Relaxed structures: W2S3Se

Sheets with different numbers of (001) layers were taken from layered W2S3Se, stacked as in the bulk. Indices refer to the conventional cell of the ordered crystal (Pmc21). On the hexagonal axes of the simpler crystal in which S and Se aren't told apart, (001) is of the type {0001}. Each sheet stands free in vacuum, and its atoms and in-plane lattice relaxed.

W2S3Se (Pmc21), relaxed in PBE+D3(BJ) (GPAW):
{"group": "Pmc2_1", "cell": {"a": 3.184, "b": 5.509, "c": 12.328}, "sites": [["S", "2a", 0, 0.3337, 0.1254], ["S", "2a", 0, 0.334, 0.3798], ["S", "2b", 0.5, 0.1663, 0.8779], ["Se", "2b", 0.5, 0.1658, 0.612], ["W", "2a", 0, 0.3351, 0.7524], ["W", "2b", 0.5, 0.1695, 0.2525]]}

A sheet of W2S3Se (Pmc21), 1 layer, relaxed in PBE+D3(BJ) (GPAW):
6
Lattice="3.1888 0 0 0 5.5172 0 0 0 16.3031" pbc="T T F"
Se 1.594 0.915 6.497
S 0 3.676 6.669
W 0 1.849 8.231
W 1.594 4.581 8.232
S 1.594 0.915 9.779
S 0 3.677 9.808

A sheet of W2S3Se (Pmc21), 2 layers, relaxed in PBE+D3(BJ) (GPAW):
12
Lattice="3.1861 0 0 0 5.5127 0 0 0 22.4726" pbc="T T F"
Se 1.593 0.913 6.485
S 0 3.672 6.658
W 0 1.846 8.219
W 1.593 4.578 8.222
S 1.593 0.917 9.769
S 0 3.67 9.794
Se 1.593 4.599 12.683
S 0 1.841 12.846
W 1.593 0.937 14.411
W 0 3.665 14.413
S 0 1.839 15.988
S 1.593 4.6 15.96
